Relaxed structures: TaNbC2

In TaNbC2, one C atom in 14 was replaced by B, N or Si. All runs used one cell of 28 atoms, in which the atoms and the lattice relaxed.

Si substituting for C in TaNbC2 (R-3m), 1 in 14, relaxed in PBEsol:
{"group": "R3", "cell": {"a": 8.417, "c": 15.569}, "sites": [["C", "3a", 0, 0, 0.9627], ["C", "9b", 0.0459, 0.8095, 0.1331], ["C", "9b", 0.0524, 0.816, 0.6277], ["C", "9b", 0.1427, 0.4303, 0.4652], ["C", "9b", 0.1493, 0.4305, 0.965], ["Nb", "3a", 0, 0, 0.7145], ["Nb", "9b", 0.0479, 0.7903, 0.3757], ["Nb", "9b", 0.1453, 0.4335, 0.7135], ["Si", "3a", 0, 0, 0.4624], ["Ta", "3a", 0, 0, 0.2142], ["Ta", "9b", 0.0452, 0.811, 0.8818], ["Ta", "9b", 0.1262, 0.4119, 0.2201]]}
